Relaxed structures: BaSrTi2O6

In BaSrTi2O6, one Ti atom in 8 (site 2 of 2) was replaced by V, Fe or Bi. All runs used one cell of 40 atoms, in which the atoms and the lattice relaxed.

Fe substituting for Ti (site 2 of 2) in BaSrTi2O6 (R3m), 1 in 8, spin-polarized, relaxed in PBEsol:
{"group": "R3m", "cell": {"a": 11.103, "c": 13.611}, "sites": [["Ba", "3a", 0, 0, 0.5007], ["Ba", "9b", 0.1674, 0.3349, 0.8352], ["Fe", "3a", 0, 0, 0.2505], ["O", "9b", 0.0825, 0.1651, 0.1714], ["O", "9b", 0.083, 0.166, 0.672], ["O", "9b", 0.1661, 0.0831, 0.3365], ["O", "9b", 0.1672, 0.0836, 0.8395], ["O", "18c", 0.0007, 0.2512, 0.0048], ["O", "18c", 0.0841, 0.4171, 0.1718], ["Sr", "3a", 0, 0, 0.0025], ["Sr", "9b", 0.0018, 0.5009, 0.9991], ["Ti", "3a", 0, 0, 0.7474], ["Ti", "9b", 0.0002, 0.5001, 0.7494], ["Ti", "9b", 0.1673, 0.3345, 0.5819]]}

Bi substituting for Ti (site 2 of 2) in BaSrTi2O6 (R3m), 1 in 8, spin-polarized, relaxed in PBEsol:
{"group": "R3m", "cell": {"a": 11.313, "c": 13.901}, "sites": [["Ba", "3a", 0, 0, 0.5029], ["Ba", "9b", 0.0038, 0.5019, 0.4982], ["Bi", "3a", 0, 0, 0.2533], ["O", "9b", 0.0821, 0.1642, 0.6732], ["O", "9b", 0.0933, 0.1865, 0.1737], ["O", "9b", 0.1658, 0.0829, 0.8394], ["O", "9b", 0.1751, 0.0876, 0.3465], ["O", "18c", 0.0007, 0.2483, 0.0059], ["O", "18c", 0.0039, 0.2522, 0.5084], ["Sr", "3a", 0, 0, 0.986], ["Sr", "9b", 0.1715, 0.3431, 0.3296], ["Ti", "3a", 0, 0, 0.7445], ["Ti", "9b", 0.0005, 0.5002, 0.2427], ["Ti", "9b", 0.0089, 0.5044, 0.7443]]}
